Relaxed structures from a DFT study of Gd on Mg's site in MgO (Fm-3m)

They can include metastable forms, forms that only their symmetry keeps from distorting, and reference structures, such as a clean host or a free molecule. Many lattices were held, and may come from another functional.

A supercell with the defect (1 Gd, 31 Mg and 32 O atoms, charge +1), relaxed in r2SCAN:
64
Lattice="0 8.3859 0 -8.3859 0 0 0 0 8.3859" pbc="T T T"
O -6.184 0 0
Mg -4.193 -0.001 0
O -2.201 0 0
O -4.193 2.11 0
Mg -6.232 2.153 0
Mg -2.153 2.153 0
O 0 2.201 0
O -6.275 4.192 0
Mg -4.193 4.192 0
O -2.11 4.192 0
Mg 0 4.192 0
Mg -6.232 6.231 0
Mg -2.153 6.232 0
O 0.001 6.184 0
O -4.193 6.275 0
Gd 0 8.385 0
O -4.193 0 2.11
O -6.296 2.089 2.089
Mg -4.193 2.104 2.105
O -2.089 2.089 2.089
Mg -6.281 4.192 2.105
O -4.192 4.193 2.098
Mg -2.104 4.192 2.105
O 0 4.192 2.11
O -6.296 6.296 2.089
Mg -4.193 6.281 2.105
O -2.089 6.296 2.089
Mg -6.232 -0.001 2.154
Mg -2.153 0 2.154
O 0 -0.001 2.202
Mg 0 2.153 2.154
Mg 0 6.231 2.154
O -6.275 0 4.193
Mg -4.193 0 4.193
O -2.11 0 4.193
Mg 0 -0.001 4.193
Mg -6.281 2.104 4.193
O -4.192 2.098 4.193
Mg -2.104 2.104 4.193
O 0.001 2.11 4.193
O -6.287 4.193 4.193
Mg -4.192 4.193 4.193
O -2.098 4.193 4.193
Mg 0.001 4.192 4.193
Mg -6.281 6.281 4.193
O -4.192 6.287 4.193
Mg -2.104 6.281 4.193
O 0 6.275 4.193
Mg -6.232 0 6.233
Mg -2.154 0 6.232
O 0 0 6.185
Mg 0 2.153 6.232
Mg 0 6.232 6.233
O -4.193 0 6.275
O -6.296 2.089 6.297
Mg -4.193 2.104 6.281
O -2.089 2.089 6.297
Mg -6.281 4.192 6.281
O -4.192 4.193 6.287
Mg -2.104 4.192 6.281
O 0 4.192 6.275
O -6.296 6.296 6.297
Mg -4.193 6.281 6.281
O -2.089 6.296 6.297

A supercell with the defect (1 Gd, 107 Mg and 108 O atoms, charge +1), relaxed in r2SCAN:
216
Lattice="0 12.5789 0 -12.5789 0 0 0 0 12.5789" pbc="T T T"
O -10.369 0 0
Mg -8.342 0 0
O -6.289 0 0
Mg -4.237 0 0
O -2.21 0 0
Gd 0 0 0
O -8.37 2.108 0
Mg -6.289 2.109 0
O -4.209 2.108 0
Mg -10.416 2.162 0
Mg -2.162 2.162 0
O 0 2.21 0
O -10.471 4.209 0
Mg -8.369 4.209 0
O -6.289 4.199 0
Mg -4.209 4.209 0
O -2.108 4.209 0
Mg 0 4.237 0
Mg -10.47 6.289 0
O -8.379 6.289 0
Mg -6.289 6.289 0
O -4.199 6.289 0
Mg -2.109 6.289 0
O 0 6.289 0
Mg 0 8.341 0
O -10.471 8.369 0
Mg -8.369 8.369 0
O -6.289 8.379 0
Mg -4.209 8.369 0
O -2.108 8.369 0
Mg -10.417 10.416 0
Mg -2.162 10.416 0
O 0 10.368 0
O -8.37 10.471 0
Mg -6.289 10.47 0
O -4.209 10.471 0
O -8.37 0 2.108
Mg -6.289 0 2.109
O -4.209 0 2.108
O -10.488 2.091 2.091
Mg -8.37 2.105 2.105
O -6.289 2.099 2.099
Mg -4.208 2.105 2.105
O -2.091 2.091 2.091
Mg -10.474 4.208 2.105
O -8.385 4.194 2.098
Mg -6.289 4.198 2.102
O -4.193 4.193 2.098
Mg -2.105 4.208 2.105
O 0 4.209 2.108
O -10.48 6.289 2.099
Mg -8.38 6.29 2.102
O -6.289 6.289 2.099
Mg -4.198 6.289 2.102
O -2.099 6.289 2.099
Mg 0 6.289 2.109
Mg -10.474 8.37 2.105
O -8.385 8.385 2.098
Mg -6.289 8.381 2.102
O -4.193 8.385 2.098
Mg -2.105 8.37 2.105
O 0 8.369 2.108
O -10.488 10.488 2.091
Mg -8.37 10.474 2.105
O -6.289 10.48 2.099
Mg -4.208 10.474 2.105
O -2.091 10.488 2.091
Mg -10.417 0 2.162
Mg -2.162 0 2.162
O 0 0 2.21
Mg 0 2.162 2.162
Mg 0 10.416 2.162
O -10.471 0 4.209
Mg -8.369 0 4.209
O -6.289 0 4.199
Mg -4.209 0 4.21
O -2.108 0 4.209
Mg 0 0 4.237
Mg -10.474 2.105 4.208
O -8.385 2.098 4.194
Mg -6.289 2.102 4.198
O -4.193 2.098 4.194
Mg -2.105 2.105 4.209
O 0 2.108 4.209
O -10.481 4.194 4.194
Mg -8.382 4.197 4.197
O -6.289 4.194 4.194
Mg -4.197 4.197 4.197
O -2.098 4.194 4.194
Mg 0 4.21 4.21
Mg -10.477 6.29 4.198
O -8.385 6.289 4.194
Mg -6.289 6.29 4.196
O -4.194 6.289 4.194
Mg -2.102 6.289 4.198
O 0 6.289 4.199
O -10.481 8.385 4.194
Mg -8.382 8.382 4.197
O -6.289 8.385 4.194
Mg -4.197 8.382 4.197
O -2.098 8.385 4.194
Mg 0 8.369 4.21
Mg -10.474 10.474 4.208
O -8.385 10.481 4.193
Mg -6.289 10.477 4.198
O -4.194 10.481 4.194
Mg -2.105 10.474 4.208
O 0 10.471 4.209
Mg -10.47 0 6.289
O -8.379 0 6.289
Mg -6.289 0 6.289
O -4.199 0 6.289
Mg -2.109 0 6.289
O 0 0 6.289
O -10.48 2.099 6.29
Mg -8.38 2.102 6.29
O -6.289 2.098 6.29
Mg -4.198 2.102 6.29
O -2.099 2.099 6.29
Mg 0 2.109 6.29
Mg -10.477 4.198 6.29
O -8.385 4.194 6.29
Mg -6.289 4.196 6.29
O -4.194 4.194 6.29
Mg -2.102 4.198 6.29
O 0 4.199 6.29
O -10.48 6.289 6.289
Mg -8.382 6.289 6.289
O -6.289 6.289 6.289
Mg -4.196 6.289 6.289
O -2.098 6.289 6.289
Mg 0 6.289 6.289
Mg -10.477 8.381 6.289
O -8.385 8.385 6.289
Mg -6.289 8.383 6.289
O -4.194 8.385 6.289
Mg -2.102 8.38 6.289
O 0 8.379 6.289
O -10.48 10.48 6.289
Mg -8.381 10.477 6.289
O -6.289 10.48 6.289
Mg -4.198 10.477 6.289
O -2.099 10.479 6.289
Mg 0 10.47 6.289
Mg 0 0 8.341
O -10.471 0 8.37
Mg -8.369 0 8.37
O -6.289 0 8.38
Mg -4.209 0 8.369
O -2.108 0 8.37
Mg -10.474 2.105 8.371
O -8.385 2.098 8.385
Mg -6.289 2.101 8.381
O -4.193 2.098 8.385
Mg -2.105 2.105 8.37
O 0 2.108 8.37
O -10.481 4.193 8.385
Mg -8.382 4.197 8.382
O -6.289 4.194 8.385
Mg -4.197 4.197 8.382
O -2.098 4.193 8.385
Mg 0 4.209 8.369
Mg -10.477 6.289 8.381
O -8.385 6.289 8.385
Mg -6.289 6.289 8.383
O -4.194 6.289 8.385
Mg -2.102 6.289 8.381
O 0 6.289 8.38
O -10.481 8.385 8.385
Mg -8.382 8.382 8.382
O -6.289 8.385 8.385
Mg -4.197 8.382 8.382
O -2.098 8.385 8.385
Mg 0 8.369 8.369
Mg -10.474 10.474 8.37
O -8.385 10.481 8.385
Mg -6.289 10.477 8.381
O -4.194 10.481 8.385
Mg -2.105 10.473 8.37
O 0 10.47 8.37
Mg -10.417 0 10.416
Mg -2.163 0 10.416
O 0 0 10.369
Mg 0 2.162 10.416
Mg 0 10.416 10.416
O -8.37 0 10.471
Mg -6.289 0 10.47
O -4.209 0 10.471
O -10.488 2.091 10.488
Mg -8.37 2.105 10.474
O -6.289 2.099 10.48
Mg -4.208 2.105 10.474
O -2.091 2.091 10.488
Mg -10.474 4.208 10.474
O -8.385 4.193 10.481
Mg -6.289 4.198 10.477
O -4.193 4.193 10.481
Mg -2.105 4.208 10.474
O 0 4.209 10.471
O -10.48 6.289 10.48
Mg -8.38 6.289 10.477
O -6.289 6.289 10.48
Mg -4.198 6.289 10.477
O -2.099 6.289 10.48
Mg 0 6.289 10.47
Mg -10.474 8.37 10.474
O -8.385 8.385 10.481
Mg -6.289 8.38 10.477
O -4.193 8.385 10.481
Mg -2.105 8.37 10.474
O 0 8.369 10.471
O -10.488 10.488 10.488
Mg -8.37 10.474 10.474
O -6.289 10.479 10.48
Mg -4.208 10.474 10.474
O -2.091 10.488 10.488

A supercell with the defect (1 Gd, 31 Mg and 32 O atoms, charge +1), relaxed in HSE06 with r2SCAN's correction to the forces for the k-mesh:
64
Lattice="0 8.3936 0 -8.3936 0 0 0 0 8.3936" pbc="T T T"
O -6.198 0 0
Mg -4.197 -0.001 0
O -2.195 0 0
Gd 0 -0.001 0
O -4.197 2.111 0
Mg -6.238 2.155 0
Mg -2.155 2.155 0
O 0 2.195 0
O -6.282 4.196 0
Mg -4.196 4.196 0
O -2.111 4.196 0
Mg 0 4.196 0
Mg -6.238 6.238 0
Mg -2.155 6.238 0
O 0 6.198 0
O -4.197 6.281 0
O -4.197 -0.001 2.112
O -6.302 2.091 2.092
Mg -4.196 2.106 2.107
O -2.091 2.091 2.092
Mg -6.286 4.196 2.107
O -4.196 4.196 2.1
Mg -2.106 4.196 2.107
O 0 4.196 2.112
O -6.302 6.301 2.092
Mg -4.196 6.286 2.107
O -2.091 6.301 2.092
Mg -6.238 -0.001 2.155
Mg -2.155 -0.001 2.155
O 0 0 2.196
Mg 0 2.155 2.155
Mg 0 6.238 2.155
O -6.282 0 4.197
Mg -4.196 0 4.197
O -2.111 0 4.197
Mg 0 -0.001 4.197
Mg -6.286 2.106 4.197
O -4.196 2.1 4.197
Mg -2.106 2.106 4.197
O 0 2.111 4.197
O -6.293 4.196 4.197
Mg -4.196 4.196 4.197
O -2.1 4.196 4.197
Mg 0 4.196 4.197
Mg -6.286 6.286 4.197
O -4.196 6.293 4.197
Mg -2.106 6.286 4.197
O 0 6.281 4.197
Mg -6.238 0 6.239
Mg -2.155 -0.001 6.239
O 0 0 6.198
Mg 0 2.155 6.239
Mg 0 6.238 6.239
O -4.197 0 6.282
O -6.302 2.091 6.302
Mg -4.196 2.106 6.287
O -2.091 2.091 6.302
Mg -6.286 4.196 6.287
O -4.196 4.196 6.293
Mg -2.106 4.196 6.287
O 0 4.196 6.282
O -6.302 6.301 6.302
Mg -4.196 6.286 6.287
O -2.091 6.301 6.302

A supercell with the defect (1 Gd, 31 Mg and 32 O atoms, charge +1), relaxed in PBEsol with r2SCAN's correction to the forces for the k-mesh:
64
Lattice="0 8.4158 0 -8.4158 0 0 0 0 8.4158" pbc="T T T"
O -6.213 -0.001 0
Mg -4.208 0 0
O -2.202 0 0
Gd 0 -0.001 0
O -4.208 2.116 0
Mg -6.256 2.159 0
Mg -2.159 2.159 0
O 0 2.202 0
O -6.299 4.207 0
Mg -4.208 4.207 0
O -2.116 4.207 0
Mg 0 4.207 0
O 0 6.213 0
Mg -6.256 6.256 0
O -4.208 6.299 0
Mg -2.159 6.256 0
O -4.208 -0.001 2.116
O -6.319 2.096 2.097
Mg -4.208 2.111 2.112
O -2.096 2.096 2.097
Mg -6.303 4.207 2.112
O -4.207 4.207 2.105
Mg -2.111 4.207 2.112
O 0 4.207 2.116
O -6.319 6.318 2.097
Mg -4.208 6.303 2.112
O -2.096 6.319 2.097
Mg -6.256 -0.001 2.16
Mg -2.159 -0.001 2.16
O 0 0 2.203
Mg 0 2.159 2.16
Mg 0 6.256 2.16
O -6.299 0 4.208
Mg -4.208 0 4.208
O -2.116 -0.001 4.208
Mg 0 -0.001 4.208
Mg -6.303 2.111 4.208
O -4.207 2.105 4.208
Mg -2.111 2.111 4.208
O 0 2.116 4.208
O -6.31 4.207 4.208
Mg -4.207 4.207 4.208
O -2.105 4.207 4.208
Mg 0 4.207 4.208
Mg -6.303 6.303 4.208
O -4.207 6.31 4.208
Mg -2.111 6.303 4.208
O 0 6.299 4.208
O 0 -0.001 6.214
Mg -6.256 0 6.256
O -4.208 0 6.3
Mg -2.159 -0.001 6.257
O -6.319 2.096 6.319
Mg -4.208 2.111 6.304
O -2.096 2.096 6.319
Mg 0 2.159 6.257
Mg -6.303 4.207 6.304
O -4.207 4.207 6.31
Mg -2.111 4.207 6.304
O 0 4.207 6.3
O -6.319 6.318 6.319
Mg -4.208 6.303 6.304
O -2.096 6.318 6.319
Mg 0 6.256 6.257
